Ni2MnHg (Fm-3m)

This crystal was modelled from Ni2MnIn (Fm-3m) by replacing In by Hg.

Structure relaxed by PBEsol in the program VASP. Relaxed separately: the machine-learned potential PET-OMat-S and r2SCAN (VASP).

Computing times, on virtual CPUs of a shared Intel Xeon (Granite Rapids) server
Method | k-points | One run
PBEsol (VASP) | 12×12×12 | 1.7 min on 1 CPU
r2SCAN (VASP) | 12×12×12 | 2.6 min on 6 CPUs
PET-OMat-S | n/a | under 1 s on 1 CPU
One run is the wall time to compute the 4-atom cell from scratch, at fixed geometry with those k-points, plus any analysis of its bands, orbitals and charges, which differs between methods.

A machine-learned potential finds that this structure, once disturbed, distorts and gains at least 20 meV per atom. The density of states is a broadened average over interpolated bands, and can be 20% or more from the value at the Fermi level itself. The formation energy's elemental references include antiferromagnetic fcc Mn. The Fermi velocity is from interpolated bands, which at times puts it 10 to 20% too low. Bulk Ni2MnHg was computed with parallel spins. At its relaxed geometry under PBEsol, one antiparallel start ends about 20 meV per magnetic atom higher, and no other order was tried.

The crystal is cubic (Fm-3m). Its primitive cell in JSON:
{"lattice_angstrom": [[0.0, 2.9866, 2.9866], [2.9866, 0.0, 2.9866], [2.9866, 2.9866, 0.0]], "species": ["Mn", "Ni", "Ni", "Hg"], "fractional": [[0.5, 0.5, 0.5], [0.75, 0.75, 0.75], [0.25, 0.25, 0.25], [0.0, 0.0, 0.0]]}

Property | PBEsol | PET-OMat-S | r2SCAN
Formation energy (eV/atom) | 0.107 | 0.108 | n/a
Spin moment per atom (μB) | 1.11 | n/a | 1.28
Volume per atom (Å³) | 13.32 | 13.98 | 13.83
Density of states at E_F (states/eV per atom) | 0.68 | n/a | 0.37
Highest phonon at Γ (cm⁻¹) | 227 | 207 | 220
Mean Fermi velocity (10⁵ m/s) | 4.2 | n/a | 6.2

It has no band gap in PBEsol.

At 0 K, PBEsol finds it unstable against strain, though PBE in our DFT code finds no imaginary vibration at the zone centre. In PBEsol it is unstable against its elements.